Relaxed structures: SrCoO3

Biaxial strain was applied to SrCoO3 in the (001) plane. Positive strain is tensile. Indices refer to the conventional cell of the ordered crystal (Pm-3m). The atoms and the rest of the lattice relaxed, so that the only stress is the imposed one.

SrCoO3 (Pm-3m), -0.5% biaxial strain in the (001) plane, spin-polarized, relaxed in PBEsol (GPAW):
{"group": "P4/mmm", "cell": {"a": 3.762, "c": 3.801}, "sites": [["Co", "1a", 0, 0, 0], ["O", "1b", 0, 0, 0.5], ["O", "2f", 0, 0.5, 0], ["Sr", "1d", 0.5, 0.5, 0.5]]}

SrCoO3 (Pm-3m), +0.5% biaxial strain in the (001) plane, spin-polarized, relaxed in PBEsol (GPAW):
{"group": "P4/mmm", "cell": {"a": 3.8, "c": 3.762}, "sites": [["Co", "1a", 0, 0, 0], ["O", "1b", 0, 0, 0.5], ["O", "2f", 0, 0.5, 0], ["Sr", "1d", 0.5, 0.5, 0.5]]}

SrCoO3 (Pm-3m), +1% biaxial strain in the (001) plane, spin-polarized, relaxed in PBEsol (GPAW):
{"group": "P4/mmm", "cell": {"a": 3.819, "c": 3.744}, "sites": [["Co", "1a", 0, 0, 0], ["O", "1b", 0, 0, 0.5], ["O", "2f", 0, 0.5, 0], ["Sr", "1d", 0.5, 0.5, 0.5]]}

SrCoO3 (Pm-3m), +1% biaxial strain in the (001) plane, other dimensions held, spin-polarized, relaxed in PBEsol (GPAW):
{"group": "P4/mmm", "cell": {"a": 3.819, "c": 3.781}, "sites": [["Co", "1a", 0, 0, 0], ["O", "1b", 0, 0, 0.5], ["O", "2f", 0, 0.5, 0], ["Sr", "1d", 0.5, 0.5, 0.5]]}
